Relaxed structures: Rb4AuICl2

In Rb4AuICl2, one Cl atom in 8 (site 2 of 2) was replaced by O or Br. All runs used one cell of 32 atoms, in which the atoms and the lattice relaxed.

Rb4AuICl2 (P2/m), relaxed in HSE06:
{"group": "P2/m", "cell": {"a": 8.5, "b": 4.905, "c": 8.622, "beta": 109.18}, "sites": [["Au", "1a", 0, 0, 0], ["Cl", "1f", 0, 0.5, 0.5], ["Cl", "1g", 0.5, 0, 0.5], ["I", "1e", 0.5, 0.5, 0], ["Rb", "2m", 0.2375, 0, 0.7251], ["Rb", "2n", 0.253, 0.5, 0.2714]]}

Rb4AuICl2 (P2/m), relaxed in PBEsol:
{"group": "P2/m", "cell": {"a": 8.291, "b": 4.787, "c": 8.451, "beta": 109.1}, "sites": [["Au", "1a", 0, 0, 0], ["Cl", "1f", 0, 0.5, 0.5], ["Cl", "1g", 0.5, 0, 0.5], ["I", "1e", 0.5, 0.5, 0], ["Rb", "2m", 0.2358, 0, 0.7254], ["Rb", "2n", 0.2506, 0.5, 0.2696]]}

Rb4AuICl2 (P2/m), relaxed in HISS:
{"group": "P2/m", "cell": {"a": 8.443, "b": 4.87, "c": 8.579, "beta": 109.13}, "sites": [["Au", "1a", 0, 0, 0], ["Cl", "1f", 0, 0.5, 0.5], ["Cl", "1g", 0.5, 0, 0.5], ["I", "1e", 0.5, 0.5, 0], ["Rb", "2m", 0.2373, 0, 0.7243], ["Rb", "2n", 0.2535, 0.5, 0.2723]]}

O substituting for Cl (site 2 of 2) in Rb4AuICl2 (P2/m), 1 in 8, spin-polarized, relaxed in HSE06:
{"group": "C2/m", "cell": {"a": 16.949, "b": 19.527, "c": 9.855, "beta": 125.04}, "sites": [["Au", "2a", 0, 0, 0], ["Au", "2b", 0, 0.5, 0], ["Au", "4g", 0, 0.2439, 0], ["Cl", "2d", 0, 0.5, 0.5], ["Cl", "4h", 0, 0.2493, 0.5], ["Cl", "8j", 0.2499, 0.3754, 0.4985], ["I", "8j", 0.2477, 0.1241, 0.9943], ["O", "2c", 0, 0, 0.5], ["Rb", "4i", 0.2339, 0, 0.7119], ["Rb", "4i", 0.2425, 0.5, 0.7246], ["Rb", "8j", 0.0084, 0.3737, 0.267], ["Rb", "8j", 0.0109, 0.1187, 0.2872], ["Rb", "8j", 0.2456, 0.2516, 0.7268]]}

O substituting for Cl (site 2 of 2) in Rb4AuICl2 (P2/m), 1 in 8, spin-polarized, relaxed in PBEsol:
{"group": "C2/m", "cell": {"a": 16.521, "b": 19.061, "c": 9.638, "beta": 124.82}, "sites": [["Au", "2a", 0, 0, 0], ["Au", "2b", 0, 0.5, 0], ["Au", "4g", 0, 0.2424, 0], ["Cl", "2d", 0, 0.5, 0.5], ["Cl", "4h", 0, 0.2494, 0.5], ["Cl", "8j", 0.2497, 0.3753, 0.498], ["I", "8j", 0.2481, 0.1241, 0.9949], ["O", "2c", 0, 0, 0.5], ["Rb", "4i", 0.2325, 0, 0.7106], ["Rb", "4i", 0.2434, 0.5, 0.7243], ["Rb", "8j", 0.0088, 0.3736, 0.265], ["Rb", "8j", 0.0109, 0.1184, 0.2855], ["Rb", "8j", 0.2465, 0.2516, 0.727]]}

O substituting for Cl (site 2 of 2) in Rb4AuICl2 (P2/m), 1 in 8, spin-polarized, relaxed in r2SCAN:
{"group": "C2/m", "cell": {"a": 16.781, "b": 19.347, "c": 9.737, "beta": 125.11}, "sites": [["Au", "2a", 0, 0, 0], ["Au", "2b", 0, 0.5, 0], ["Au", "4g", 0, 0.243, 0], ["Cl", "2d", 0, 0.5, 0.5], ["Cl", "4h", 0, 0.2493, 0.5], ["Cl", "8j", 0.2498, 0.3754, 0.4982], ["I", "8j", 0.2479, 0.1242, 0.9948], ["O", "2c", 0, 0, 0.5], ["Rb", "4i", 0.2332, 0, 0.7107], ["Rb", "4i", 0.2432, 0.5, 0.7239], ["Rb", "8j", 0.0089, 0.3736, 0.2653], ["Rb", "8j", 0.0112, 0.1184, 0.286], ["Rb", "8j", 0.2464, 0.2515, 0.7264]]}

O substituting for Cl (site 2 of 2) in Rb4AuICl2 (P2/m), 1 in 8, spin-polarized, relaxed in HISS:
{"group": "C2/m", "cell": {"a": 16.832, "b": 19.374, "c": 9.803, "beta": 124.96}, "sites": [["Au", "2a", 0, 0, 0], ["Au", "2b", 0, 0.5, 0], ["Au", "4g", 0, 0.2432, 0], ["Cl", "2d", 0, 0.5, 0.5], ["Cl", "4h", 0, 0.2491, 0.5], ["Cl", "8j", 0.25, 0.3755, 0.4983], ["I", "8j", 0.2479, 0.1241, 0.9946], ["O", "2c", 0, 0, 0.5], ["Rb", "4i", 0.234, 0, 0.7119], ["Rb", "4i", 0.2422, 0.5, 0.7236], ["Rb", "8j", 0.0087, 0.3736, 0.268], ["Rb", "8j", 0.011, 0.1183, 0.2883], ["Rb", "8j", 0.2452, 0.2516, 0.7259]]}

Br substituting for Cl (site 2 of 2) in Rb4AuICl2 (P2/m), 1 in 8, relaxed in HSE06:
{"group": "C2/m", "cell": {"a": 17.055, "b": 19.678, "c": 9.945, "beta": 124.87}, "sites": [["Au", "2a", 0, 0, 0], ["Au", "2b", 0, 0.5, 0], ["Au", "4g", 0, 0.2529, 0], ["Br", "2c", 0, 0, 0.5], ["Cl", "2d", 0, 0.5, 0.5], ["Cl", "4h", 0, 0.2507, 0.5], ["Cl", "8j", 0.2493, 0.3746, 0.5004], ["I", "8j", 0.25, 0.3749, 0.9991], ["Rb", "4i", 0.2447, 0.5, 0.7258], ["Rb", "4i", 0.2488, 0, 0.7296], ["Rb", "8j", 0.0089, 0.3756, 0.2728], ["Rb", "8j", 0.0095, 0.1281, 0.2663], ["Rb", "8j", 0.243, 0.2493, 0.7246]]}

Br substituting for Cl (site 2 of 2) in Rb4AuICl2 (P2/m), 1 in 8, relaxed in PBEsol:
{"group": "C2/m", "cell": {"a": 16.636, "b": 19.206, "c": 9.73, "beta": 124.73}, "sites": [["Au", "2a", 0, 0, 0], ["Au", "2b", 0, 0.5, 0], ["Au", "4g", 0, 0.2534, 0], ["Br", "2c", 0, 0, 0.5], ["Cl", "2d", 0, 0.5, 0.5], ["Cl", "4h", 0, 0.2507, 0.5], ["Cl", "8j", 0.2493, 0.3746, 0.5004], ["I", "8j", 0.2498, 0.125, 0.0007], ["Rb", "4i", 0.2457, 0.5, 0.726], ["Rb", "4i", 0.2499, 0, 0.73], ["Rb", "8j", 0.0091, 0.3756, 0.2711], ["Rb", "8j", 0.0099, 0.1283, 0.2644], ["Rb", "8j", 0.244, 0.2493, 0.725]]}

Br substituting for Cl (site 2 of 2) in Rb4AuICl2 (P2/m), 1 in 8, relaxed in r2SCAN:
{"group": "C2/m", "cell": {"a": 16.878, "b": 19.49, "c": 9.83, "beta": 124.9}, "sites": [["Au", "2a", 0, 0, 0], ["Au", "2b", 0, 0.5, 0], ["Au", "4g", 0, 0.2533, 0], ["Br", "2c", 0, 0, 0.5], ["Cl", "2d", 0, 0.5, 0.5], ["Cl", "4h", 0, 0.2507, 0.5], ["Cl", "8j", 0.2493, 0.3746, 0.5005], ["I", "8j", 0.25, 0.125, 0.0008], ["Rb", "4i", 0.2455, 0.5, 0.7255], ["Rb", "4i", 0.2499, 0, 0.7295], ["Rb", "8j", 0.0094, 0.3756, 0.2714], ["Rb", "8j", 0.0101, 0.1282, 0.2645], ["Rb", "8j", 0.2439, 0.2494, 0.7245]]}

Br substituting for Cl (site 2 of 2) in Rb4AuICl2 (P2/m), 1 in 8, relaxed in HISS:
{"group": "C2/m", "cell": {"a": 16.942, "b": 19.538, "c": 9.892, "beta": 124.83}, "sites": [["Au", "2a", 0, 0, 0], ["Au", "2b", 0, 0.5, 0], ["Au", "4g", 0, 0.2532, 0], ["Br", "2c", 0, 0, 0.5], ["Cl", "2d", 0, 0.5, 0.5], ["Cl", "4h", 0, 0.2507, 0.5], ["Cl", "8j", 0.2493, 0.3746, 0.5005], ["I", "8j", 0.25, 0.1251, 0.0009], ["Rb", "4i", 0.2443, 0.5, 0.7249], ["Rb", "4i", 0.2485, 0, 0.7289], ["Rb", "8j", 0.0091, 0.3756, 0.2738], ["Rb", "8j", 0.0098, 0.1282, 0.2671], ["Rb", "8j", 0.2427, 0.2493, 0.7239]]}
